Relaxed structures: Fe6Co6PtNi

Hydrostatic pressure was applied to Fe6Co6PtNi. The atoms and the lattice relaxed at each pressure.

Fe6Co6PtNi (P4mm), at 4 GPa, spin-polarized, relaxed in PBE:
{"group": "P4mm", "cell": {"a": 2.832, "c": 20.19}, "sites": [["Co", "1b", 0.5, 0.5, 0.2135], ["Co", "1b", 0.5, 0.5, 0.3534], ["Co", "1b", 0.5, 0.5, 0.4924], ["Co", "1b", 0.5, 0.5, 0.6287], ["Co", "1b", 0.5, 0.5, 0.8001], ["Co", "1b", 0.5, 0.5, 0.9367], ["Fe", "1a", 0, 0, 0.0044], ["Fe", "1a", 0, 0, 0.145], ["Fe", "1a", 0, 0, 0.2839], ["Fe", "1a", 0, 0, 0.4236], ["Fe", "1a", 0, 0, 0.5638], ["Fe", "1a", 0, 0, 0.8651], ["Ni", "1b", 0.5, 0.5, 0.075], ["Pt", "1a", 0, 0, 0.7145]]}

Fe6Co6PtNi (P4mm), at 8 GPa, spin-polarized, relaxed in PBE:
{"group": "P4mm", "cell": {"a": 2.814, "c": 20.085}, "sites": [["Co", "1b", 0.5, 0.5, 0.2135], ["Co", "1b", 0.5, 0.5, 0.3533], ["Co", "1b", 0.5, 0.5, 0.4924], ["Co", "1b", 0.5, 0.5, 0.6287], ["Co", "1b", 0.5, 0.5, 0.8002], ["Co", "1b", 0.5, 0.5, 0.9368], ["Fe", "1a", 0, 0, 0.0045], ["Fe", "1a", 0, 0, 0.1449], ["Fe", "1a", 0, 0, 0.2838], ["Fe", "1a", 0, 0, 0.4235], ["Fe", "1a", 0, 0, 0.5637], ["Fe", "1a", 0, 0, 0.8653], ["Ni", "1b", 0.5, 0.5, 0.075], ["Pt", "1a", 0, 0, 0.7145]]}
